Relaxed structures: Ga4C3

Films of Ga4C3 with (11-20) faces were cut to different thicknesses. Each has the bulk's composition, and bare surfaces. The in-plane lattice was held at the bulk's, and all atoms relaxed.

Ga4C3 (R-3m), relaxed in PBEsol (VASP):
{"group": "R-3m", "cell": {"a": 3.366, "c": 26.216}, "sites": [["C", "3b", 0, 0, 0.5], ["C", "6c", 0, 0, 0.281], ["Ga", "6c", 0, 0, 0.2056], ["Ga", "6c", 0, 0, 0.3733]]}

The (11-20) surface of Ga4C3 (R-3m), 5.1 Å film, relaxed in PBEsol (VASP):
21
Lattice="8.9523 0.0011 0 -1.2666 5.6915 0 0 0 16.367" pbc="T T F"
Ga 0.793 1.634 6.267
Ga 6.871 4.054 6.267
C 2.718 1.821 6.418
C 4.945 3.867 6.418
C 8.308 2.844 6.641
Ga 4.724 1.87 6.671
Ga 2.94 3.818 6.671
Ga 2.627 0.807 8.184
C 5.703 1.05 8.184
Ga 7.597 1.648 8.184
Ga 0.067 4.04 8.184
C 1.961 4.638 8.184
Ga 5.037 4.881 8.184
C 7.675 5.69 8.184
Ga 4.724 1.87 9.696
C 8.308 2.844 9.726
Ga 2.94 3.818 9.696
C 2.718 1.821 9.949
C 4.945 3.867 9.949
Ga 0.793 1.634 10.1
Ga 6.871 4.054 10.1

The (11-20) surface of Ga4C3 (R-3m), 6.7 Å film, relaxed in PBEsol (VASP):
28
Lattice="8.9523 0.0011 0 -1.2666 5.6915 0 0 0 18.0505" pbc="T T F"
Ga 0.858 1.502 6.292
Ga 6.806 4.185 6.292
C 2.754 1.811 6.471
C 8.308 2.844 6.477
C 4.91 3.877 6.471
Ga 4.737 1.913 6.619
Ga 2.927 3.775 6.619
C 7.675 5.69 7.327
Ga 7.587 1.429 7.637
Ga 0.077 4.259 7.637
C 5.728 1.04 8.089
C 1.936 4.648 8.089
Ga 2.909 0.872 8.268
Ga 4.755 4.815 8.268
Ga 5.388 1.97 9.782
Ga 2.276 3.718 9.782
C 2.569 1.802 9.962
C 5.095 3.886 9.962
Ga 0.71 1.413 10.414
Ga 6.954 4.274 10.414
C 8.308 2.844 10.724
Ga 3.56 0.929 11.432
Ga 4.104 4.759 11.432
C 5.543 1.031 11.579
C 2.12 4.657 11.579
C 7.675 5.69 11.574
Ga 7.439 1.34 11.758
Ga 0.225 4.348 11.758

The (11-20) surface of Ga4C3 (R-3m), 8.4 Å film, relaxed in PBEsol (VASP):
35
Lattice="8.9523 0.0011 0 -1.2666 5.6915 0 0 0 19.734" pbc="T T F"
C 2.745 1.74 6.424
C 4.919 3.948 6.424
Ga 0.8 1.514 6.52
Ga 6.863 4.174 6.52
Ga 4.776 1.966 6.559
Ga 2.888 3.722 6.559
C 8.308 2.844 6.713
C 5.598 1.129 8.145
Ga 7.509 1.655 8.14
Ga 0.154 4.033 8.14
C 2.066 4.559 8.145
C 7.675 5.69 8.114
Ga 3.102 0.792 8.199
Ga 4.562 4.896 8.199
Ga 0.686 1.242 9.867
C 2.642 1.706 9.867
Ga 5.052 2.013 9.867
C 8.308 2.844 9.867
Ga 2.612 3.675 9.867
C 5.021 3.981 9.867
Ga 6.978 4.446 9.867
Ga 3.102 0.792 11.535
Ga 4.562 4.896 11.535
C 5.598 1.129 11.589
Ga 7.509 1.655 11.594
Ga 0.154 4.033 11.594
C 2.066 4.559 11.589
C 7.675 5.69 11.62
C 8.308 2.844 13.021
Ga 0.8 1.514 13.214
Ga 4.776 1.966 13.175
Ga 2.888 3.722 13.175
Ga 6.863 4.174 13.214
C 2.745 1.74 13.31
C 4.919 3.948 13.31
